Relaxed structures: LuScSi2O7

A uniaxial stress strained LuScSi2O7 along [100]. Positive strain is tensile. Indices refer to the conventional cell of the ordered crystal (C2). The atoms and the rest of the lattice relaxed, so that the only stress is the imposed one.

LuScSi2O7 (C2), -0.75% uniaxial strain along [100], relaxed in PBE (VASP):
{"group": "C2", "cell": {"a": 6.613, "b": 8.734, "c": 4.752, "beta": 102.31}, "sites": [["Lu", "2a", 0, 0.3049, 0], ["O", "2b", 0, 0.0228, 0.5], ["O", "4c", 0.1099, 0.4979, 0.2819], ["O", "4c", 0.2241, 0.8426, 0.2192], ["O", "4c", 0.2463, 0.1518, 0.21], ["Sc", "2a", 0, 0.6865, 0], ["Si", "4c", 0.2227, 0.0007, 0.4085]]}

LuScSi2O7 (C2), -1.5% uniaxial strain along [100], relaxed in PBE (VASP):
{"group": "C2", "cell": {"a": 6.563, "b": 8.753, "c": 4.765, "beta": 102.31}, "sites": [["Lu", "2a", 0, 0.3054, 0], ["O", "2b", 0, 0.0228, 0.5], ["O", "4c", 0.109, 0.4979, 0.2824], ["O", "4c", 0.2239, 0.8426, 0.2192], ["O", "4c", 0.246, 0.1517, 0.2097], ["Sc", "2a", 0, 0.6862, 0], ["Si", "4c", 0.2235, 0.0006, 0.4079]]}

LuScSi2O7 (C2), -2.25% uniaxial strain along [100], relaxed in PBE (VASP):
{"group": "C2", "cell": {"a": 6.513, "b": 8.776, "c": 4.778, "beta": 102.32}, "sites": [["Lu", "2a", 0, 0.3059, 0], ["O", "2b", 0, 0.0228, 0.5], ["O", "4c", 0.1079, 0.4978, 0.2829], ["O", "4c", 0.2236, 0.8427, 0.2191], ["O", "4c", 0.2456, 0.1515, 0.2094], ["Sc", "2a", 0, 0.686, 0], ["Si", "4c", 0.2244, 0.0006, 0.4071]]}

LuScSi2O7 (C2), -2.25% uniaxial strain along [100], other dimensions held, relaxed in PBE (VASP):
{"group": "C2", "cell": {"a": 6.513, "b": 8.715, "c": 4.735, "beta": 102.05}, "sites": [["Lu", "2a", 0, 0.3041, 0], ["O", "2b", 0, 0.0248, 0.5], ["O", "4c", 0.1081, 0.4973, 0.281], ["O", "4c", 0.224, 0.842, 0.2203], ["O", "4c", 0.2475, 0.1524, 0.2111], ["Sc", "2a", 0, 0.6866, 0], ["Si", "4c", 0.2249, 0.0006, 0.4087]]}
